Crystal record: Ga3Al2N2SbP2 (Cm)

Ga3Al2N2SbP2 was built from Ga3Al2N2As3 (Cm; itself made from GaAs by substitution) by replacing As by P, then replacing 33.3% of the P by Sb in an ordered pattern.

VASP relaxed the cell in r2SCAN, with PBE PAW potentials (N, Al, P, Ga_d, Sb), a 520 eV cutoff, Gaussian smearing of 0.1 eV. A copy was also relaxed with PBEsol (VASP) and the machine-learned potential PET-OMat-S.

Computing times, on virtual CPUs of a shared Intel Xeon server
Method | k-points | One run
r2SCAN (VASP) | 8×6×8 | 3 min on 6 CPUs
PBEsol (VASP) | 8×6×8 | 3.8 min on 2 CPUs
MS2 (VASP) | 8×6×8 | 4.4 min on 6 CPUs
M11-L (VASP) | 8×6×8 | 11 min on 16 CPUs
HSE06 (VASP) | 8×6×8 | 1.8 h on 16 CPUs
PET-OMat-S | n/a | under 1 s on 1 CPU
One run is the wall time to compute the 10-atom cell from scratch, at fixed geometry with those k-points, plus any analysis of its bands, orbitals and charges, which differs between methods. HSE06 (VASP) takes its exact exchange from every second k-point along each axis.

The formation energy's elemental references include orthorhombic P. The density of states is a broadened average over interpolated bands, and can be 20% or more from the value at the Fermi level itself.

The crystal is monoclinic (Cm). Its primitive cell in extended XYZ format, in Å:
10
Lattice="0 3.5923 0 -1.41 0 4.9736 8.211 -1.7962 5.0025" pbc="T T T"
N 3.431 1.796 2.299
N 5.195 1.796 8.166
Al 5.581 0 7.324
Al 1.576 1.796 2.586
Ga 7.73 1.796 4.824
Ga 4.683 1.796 3.841
Ga 2.281 0 6.284
Sb 0.678 0 4.248
P 7.737 0 6.297
P 4.381 0 5.283

Property | Method and value
Formation energy (eV/atom) | r2SCAN gives −0.433, PBEsol gives −0.360, PET-OMat-S gives −0.342
Volume per atom (Å³) | r2SCAN gives 17.20, PBEsol gives 17.05, PET-OMat-S gives 17.60
Bulk modulus (GPa) | PET-OMat-S gives 90
Density of states within 0.4 eV of E_F (states/eV per atom) | r2SCAN gives 0.09, PBEsol gives 0.10

It has no band gap in r2SCAN. It has none in HSE06 either. MN12-L in the program VASP has no result, as it failed a test of convergence.

At 0 K, PET-OMat-S finds no imaginary vibration in a supercell of 80 atoms. Its r2SCAN energy of mixing from Ga3Al2N2P3 and Ga3Al2N2Sb3 in the Cm structure is +27 meV/atom.